Cu3PO4 (P-3m1)

The starting structure is a calculated one from the Open Quantum Materials Database.

Method
Structure relaxed by r2SCAN+D3(BJ) in our DFT code. Also run on that structure: the hybrid HSE06+D3(BJ) (VASP) and the hybrid HISS+SOC (our DFT code). Relaxed separately: rVV10 (our DFT code).

Computing times, on virtual CPUs of a shared AMD EPYC server
Method | k-points | One run
r2SCAN+D3(BJ) (our DFT code) | 5×5×5 | 58 s on 1 CPU
rVV10 (our DFT code) | 5×5×5 | 49 s on 1 CPU
r2SCAN (our DFT code) | 5×5×5 | 33 s on 1 CPU
HISS+SOC (our DFT code) | 3×3×3 | 4.8 min on 4 CPUs
HSE06+D3(BJ) (VASP) | 3×3×3 | not given
One run is the wall time to compute the 16-atom cell from scratch, at fixed geometry with those k-points, plus any analysis of its bands, orbitals and charges, which differs between methods.

The formation energy's elemental references include orthorhombic P. HISS is a doubly range-separated hybrid on PBE, with exact exchange only at middle range.

Structure
Trigonal, P-3m1 (No. 164), with a = 6.300 Å, c = 5.140 Å
O 2d (1/3, 2/3, 0.102), 6i (0.4036, 0.2018, 0.306)
P 2d (2/3, 1/3, 0.196)
Cu 6i (0.1332, 0.2664, 0.233)

P has 4 O at 1.54 Å.

Stability
At 0 K, r2SCAN+D3(BJ) finds no imaginary vibration at the zone centre, though rVV10 finds a vibration that is very soft or unstable.

Properties
Property | r2SCAN+D3(BJ) | HSE06+D3(BJ) | rVV10 | HISS+SOC
Band gap (eV) | 0.67 | 1.90 | 0.35 | 2.62
Formation energy (eV/atom) | −1.250 | n/a | −1.196 | n/a
Volume per atom (Å³) | 11.04 | n/a | 11.84 | n/a
Harmonic-mean electron mass (m_e) | 0.817 | n/a | 0.797 | n/a
Highest TO phonon at Γ (cm⁻¹) | 1040 | n/a | 961 | n/a

In r2SCAN+D3(BJ) the gap is indirect; the valence edge is mainly Cu d and O p; the conduction edge is mainly Cu d and Cu s.